Relaxed structures: NbSi2

The amount of Ta in NbSi2 was varied, by putting it in place of one Nb atom in cells of 27 and 18 atoms. In each cell the atoms and the lattice relaxed.

Ta substituting for Nb in NbSi2 (P6222), 11.1% Ta, relaxed in r2SCAN (VASP):
27
Lattice="2.3955 -4.1491 -6.5763 -4.7909 0.0001 -6.5764 2.3954 4.1491 -6.5764" pbc="T T T"
Si 0.001 -1.314 -16.44
Si -0.002 1.315 -16.441
Si -1.141 0.656 -14.25
Nb -1.192 -2.076 -14.246
Si 1.141 -0.654 -14.25
Si -1.258 -3.492 -12.057
Ta 1.197 -2.075 -12.057
Si -1.139 -0.657 -12.056
Si 3.653 -0.657 -12.057
Si 1.138 0.658 -12.058
Nb -1.198 2.073 -12.057
Nb 0.001 -4.144 -9.868
Si -0.003 -1.314 -9.864
Nb -2.396 0 -9.863
Nb 2.394 -0.003 -9.87
Si 0.002 1.317 -9.864
Si 1.258 -3.491 -7.673
Nb -1.198 -2.075 -7.674
Si -3.653 -0.659 -7.673
Si 1.141 -0.657 -7.673
Si -1.139 0.655 -7.673
Nb 1.194 2.075 -7.667
Nb 1.196 -2.074 -5.48
Si -1.139 -0.658 -5.481
Si 1.139 0.657 -5.479
Si -0.002 -1.316 -3.287
Si 0.004 1.315 -3.287

Ta substituting for Nb in NbSi2 (P6222), 11.1% Ta, relaxed in PBEsol (VASP):
27
Lattice="2.3835 -4.1284 -6.5706 -4.7666 0.0003 -6.5706 2.3831 4.1282 -6.5706" pbc="T T T"
Si 0.001 -1.317 -16.426
Si -0.002 1.318 -16.426
Nb -1.187 -2.065 -14.233
Si 1.143 -0.655 -14.239
Si -1.143 0.658 -14.238
Si -1.244 -3.47 -12.046
Ta 1.192 -2.064 -12.046
Si -1.142 -0.658 -12.046
Si 3.627 -0.658 -12.046
Si 1.14 0.66 -12.047
Nb -1.192 2.063 -12.047
Nb 0.002 -4.123 -9.859
Si -0.003 -1.316 -9.854
Nb -2.384 0 -9.854
Nb 2.382 -0.003 -9.861
Si 0.002 1.32 -9.855
Si 1.243 -3.469 -7.666
Nb -1.192 -2.064 -7.667
Si -3.626 -0.66 -7.666
Si 1.144 -0.658 -7.666
Si -1.141 0.656 -7.668
Nb 1.188 2.065 -7.66
Nb 1.191 -2.064 -5.475
Si -1.141 -0.66 -5.476
Si 1.142 0.657 -5.475
Si -0.002 -1.319 -3.284
Si 0.004 1.317 -3.283

Ta substituting for Nb in NbSi2 (P6222), 16.7% Ta, relaxed in r2SCAN (VASP):
{"group": "C222", "cell": {"a": 4.792, "b": 8.299, "c": 13.145}, "sites": [["Nb", "2b", 0, 0.5, 0], ["Nb", "4k", 0.25, 0.25, 0.1667], ["Nb", "4k", 0.25, 0.25, 0.6661], ["Si", "4g", 0, 0.1583, 0], ["Si", "4h", 0, 0.1583, 0.5], ["Si", "8l", 0.2372, 0.0794, 0.3332], ["Si", "8l", 0.2376, 0.0793, 0.8333], ["Ta", "2c", 0, 0.5, 0.5]]}

Ta substituting for Nb in NbSi2 (P6222), 16.7% Ta, relaxed in PBEsol (VASP):
{"group": "C222", "cell": {"a": 4.766, "b": 8.255, "c": 13.142}, "sites": [["Nb", "2c", 0, 0.5, 0.5], ["Nb", "4k", 0.25, 0.25, 0.1661], ["Nb", "4k", 0.25, 0.25, 0.6666], ["Si", "4g", 0, 0.1595, 0], ["Si", "4h", 0, 0.1596, 0.5], ["Si", "8l", 0.239, 0.0801, 0.8331], ["Si", "8l", 0.2395, 0.08, 0.3333], ["Ta", "2b", 0, 0.5, 0]]}
